Relaxed structures: MnFeNi6

Biaxial strain was applied to MnFeNi6 in the (100) plane. Positive strain is tensile. The atoms and the rest of the lattice relaxed, so that the only stress is the imposed one.

MnFeNi6 (P4/mmm), +0.5% biaxial strain in the (100) plane, spin-polarized, relaxed in PBEsol (VASP):
{"group": "Pmmm", "cell": {"a": 3.479, "b": 3.516, "c": 7.038}, "sites": [["Fe", "1a", 0, 0, 0], ["Mn", "1c", 0, 0, 0.5], ["Ni", "1f", 0.5, 0.5, 0], ["Ni", "1h", 0.5, 0.5, 0.5], ["Ni", "2r", 0, 0.5, 0.2462], ["Ni", "2s", 0.5, 0, 0.246]]}

MnFeNi6 (P4/mmm), +1% biaxial strain in the (100) plane, spin-polarized, relaxed in PBEsol (VASP):
{"group": "Pmmm", "cell": {"a": 3.459, "b": 3.534, "c": 7.073}, "sites": [["Fe", "1a", 0, 0, 0], ["Mn", "1c", 0, 0, 0.5], ["Ni", "1f", 0.5, 0.5, 0], ["Ni", "1h", 0.5, 0.5, 0.5], ["Ni", "2r", 0, 0.5, 0.2463], ["Ni", "2s", 0.5, 0, 0.2459]]}

MnFeNi6 (P4/mmm), +1.5% biaxial strain in the (100) plane, spin-polarized, relaxed in PBEsol (VASP):
{"group": "Pmmm", "cell": {"a": 3.439, "b": 3.551, "c": 7.108}, "sites": [["Fe", "1a", 0, 0, 0], ["Mn", "1c", 0, 0, 0.5], ["Ni", "1f", 0.5, 0.5, 0], ["Ni", "1h", 0.5, 0.5, 0.5], ["Ni", "2r", 0, 0.5, 0.2464], ["Ni", "2s", 0.5, 0, 0.2457]]}

MnFeNi6 (P4/mmm), +1.5% biaxial strain in the (100) plane, other dimensions held, spin-polarized, relaxed in PBEsol (VASP):
{"group": "Pmmm", "cell": {"a": 3.499, "b": 3.551, "c": 7.108}, "sites": [["Fe", "1a", 0, 0, 0], ["Mn", "1c", 0, 0, 0.5], ["Ni", "1f", 0.5, 0.5, 0], ["Ni", "1h", 0.5, 0.5, 0.5], ["Ni", "2r", 0, 0.5, 0.2459], ["Ni", "2s", 0.5, 0, 0.2456]]}
